Relaxed structures: ScInN2

Hydrostatic pressure was applied to ScInN2. The atoms and the lattice relaxed at each pressure.

ScInN2 (P4/mmm), at 1.5 GPa, relaxed in PBE (VASP):
{"group": "P4/mmm", "cell": {"a": 3.246, "c": 4.645}, "sites": [["In", "1a", 0, 0, 0], ["N", "1b", 0, 0, 0.5], ["N", "1c", 0.5, 0.5, 0], ["Sc", "1d", 0.5, 0.5, 0.5]]}

ScInN2 (P4/mmm), at 3 GPa, relaxed in PBE (VASP):
{"group": "P4/mmm", "cell": {"a": 3.238, "c": 4.631}, "sites": [["In", "1a", 0, 0, 0], ["N", "1b", 0, 0, 0.5], ["N", "1c", 0.5, 0.5, 0], ["Sc", "1d", 0.5, 0.5, 0.5]]}

ScInN2 (P4/mmm), at 4.5 GPa, relaxed in PBE (VASP):
{"group": "P4/mmm", "cell": {"a": 3.23, "c": 4.618}, "sites": [["In", "1a", 0, 0, 0], ["N", "1b", 0, 0, 0.5], ["N", "1c", 0.5, 0.5, 0], ["Sc", "1d", 0.5, 0.5, 0.5]]}
